Magnetic moments of Na2AgCoO3 (P-1)

The starting structure is that of Na3NiO3 (P-1), with Ni replaced by Co, and the Na on one of its sites replaced by Ag.

Method
VASP relaxed the atoms and the lattice in PBE+U, with PBE PAW potentials (O, Na_pv, Co, Ag), a 520 eV cutoff, Gaussian smearing of 0.05 eV, U = 3.32 eV on Co d and 4×4×2 k-points along the computed cell's own vectors. r2SCAN was run once at that geometry, with no U, from the same starting spins. The spins are collinear and spin–orbit coupling is left out, so no moment has an orbital part. An atom's moment is the part within a sphere round it, so the atoms' moments needn't add up to the cell's. In a test, such moments on V to Ni lay typically 0.2 to 0.4 μB from measured ordered moments. In a test, a search of spin orders like the one below ended with antiparallel spins for three in four known antiferromagnets, and with parallel ones for seven in eight ferromagnets.

Computing times, on virtual CPUs of a shared Intel Xeon server
Method | k-points | Work | Runs | Total CPU time
PBE+U (VASP) | 4×4×2 | 1 cell of 28 atoms, relaxed | 18 | 26 h
r2SCAN (VASP) | 4×4×2 | 1 cell of 28 atoms, fixed geometry | 1 | 1.7 h
A total includes any relaxation, mostly from another method's geometry, and further runs for band edges, spin states, other properties or references, whose cells and meshes can differ.

The PBE+U formation energy is against the pure elements, each relaxed by the same method but with no U on Co. It includes the fitted corrections of Wang et al. (2021) that the Materials Project uses: −0.687 eV for each O and −1.638 eV for each Co. In a test on known compounds, such values lay typically 0.05 eV per atom from measured enthalpies, and over 0.18 in one case of ten. It doesn't show whether the crystal is stable against other compounds.

Results
Property | Method and value
Net spin moment of the 28-atom cell | PBE+U gives 0.00 μB, r2SCAN gives 0.00 μB
Formation energy | PBE+U gives −1.239 eV/atom
Volume | PBE+U gives 14.10 Å³ per atom

In PBE+U the state given has antiparallel spins that cancel, and a gap at the computed k-points. Its spins started with sizes of 4 μB on Co. The cell was doubled to hold this order. The crystal was first relaxed from a start with parallel spins, and two other patterns of signs were then tried at that geometry. The lower lay 8 meV per atom of Co below the first state, so it was relaxed in its turn and is the one given. The first had parallel spins, with a net moment of 16.00 μB for this cell. So small a difference leaves the true order open. The relaxation kept the symmetry of the atoms and their starting spins. Any distortions of under 0.02 Å were then averaged out.

Structure
The crystal is triclinic (P-1). Its 28-atom cell in extended XYZ format, in Å:
28
Lattice="5.8187 -0.0409 -0.0164 0.3118 3.2778 -5.776 0.4375 8.5744 5.5815" pbc="T T T"
O 1.362 0.899 0.54
O 1.776 3.702 1.97
O 2.158 7.113 3.413
O 4.41 4.699 -3.624
O 4.793 8.109 -2.181
O 5.206 10.912 -0.751
O 1.737 6.825 0.443
O 2.15 9.628 1.873
O 2.095 4.464 -2.265
O 4.473 7.347 2.054
O 4.418 2.183 -2.084
O 4.831 4.986 -0.654
Na 0.642 5.721 2.417
Na 1.561 10.433 -0.307
Na 5.007 1.378 0.096
Na 5.926 6.09 -2.628
Na 0.579 3.073 -3.262
Na 1.186 4.507 -0.21
Na 5.382 7.304 -0.001
Na 5.989 8.739 3.051
Co 2.57 5.213 -4.009
Co 3.999 6.598 3.799
Co 2.632 7.862 1.669
Co 3.936 3.949 -1.88
Ag 2.873 7.285 -1.335
Ag 3.695 4.526 1.124
Ag 2.498 1.359 -1.237
Ag 4.07 10.452 1.026

Spin moments in μB, in the same order of atoms:
PBE+U: 0.22 0.22 −0.30 0.30 −0.22 −0.22 −0.22 −0.22 0.30 −0.30 0.22 0.22 0.00 0.00 0.00 0.00 0.00 0.00 0.00 0.00 2.95 −2.95 −2.95 2.95 −0.04 0.04 0.04 −0.04
r2SCAN: 0.26 0.25 −0.34 0.34 −0.25 −0.26 −0.26 −0.25 0.34 −0.34 0.25 0.26 0.00 0.00 0.00 0.00 0.00 0.00 0.00 0.00 2.89 −2.89 −2.89 2.89 −0.04 0.04 0.04 −0.04